Computed properties of Mg2AgAu3Hg10 (Cm)

Mg2AgAu3Hg10 was built from MgPd2Zn5 (Immm) by replacing 75% of the Pd by Au in an ordered pattern, then replacing Pd by Ag, then replacing Zn by Hg.

How was it computed?
Our DFT code relaxed the cell in r2SCAN, with our DFT code's soft PAW datasets, plane waves to 500 eV, Gaussian smearing of 0.1 eV. A copy was also relaxed with PBEsol (our DFT code) and the machine-learned potential PET-MAD-S 1.6.

Computing times, on virtual CPUs of a shared AMD EPYC server
Method | k-points | One run
r2SCAN (our DFT code) | 5×5×5 | 2.9 min on 2 CPUs
r2SCAN (VASP) | 5×5×5 | not given
PBEsol (our DFT code) | 5×5×5 | 1.8 min on 2 CPUs
r2SCAN+SOC (our DFT code) | 5×5×5 | 2.5 min on 8 CPUs
OFR2 (VASP) | 5×5×5 | not given
HSE06 (our DFT code) | 5×5×5 | 1.8 min on 16 CPUs
PET-MAD-S 1.6 | n/a | under 1 s on 1 CPU
One run is the wall time to compute the 16-atom cell from scratch, at fixed geometry with those k-points, plus any analysis of its bands, orbitals and charges, which differs between methods.

An atom moved by 2.0 Å as the cell relaxed, so its bonds may not be those that it was built with. The cell's proportions changed by 35% as it relaxed. A machine-learned potential finds that this structure, once disturbed, distorts and gains at least 16 meV per atom. The density of states is a broadened average over interpolated bands, and can be 20% or more from the value at the Fermi level itself.

Where are the atoms?
Monoclinic, Cm (No. 8), with a = 10.356 Å, b = 9.614 Å, c = 7.497 Å, β = 99.5°
Mg 2a (0.0730, 0, 0.103), 2a (0.8614, 0, 0.366)
Hg 2a (0.6847, 0, 0.623), 2a (0.5269, 0, 0.051), 4b (0.3149, 0.212, 0.140), 4b (0.3554, 0.172, 0.580), 4b (0.0967, 0.260, 0.828), 4b (0.0845, 0.284, 0.351)
Au 2a (0.1242, 0, 0.465), 2a (0.9650, 0, 0.737), 2a (0.8066, 0, 0.008)
Ag 2a (0.2551, 0, 0.852)

What does the calculation predict?
Method | Formation energy (eV/atom) | Volume per atom (Å³) | Density of states within 0.4 eV of E_F (states/eV per atom)
r2SCAN | −0.056 | 23.00 | 0.30
PBEsol | −0.080 | 21.51 | 0.32
PET-MAD-S 1.6 | −0.065 | 22.96 | n/a

It has no band gap in r2SCAN. It has none in HSE06 either.

What is known of its stability?
At 0 K, PET-MAD-S 1.6 finds a vibration that is very soft or unstable.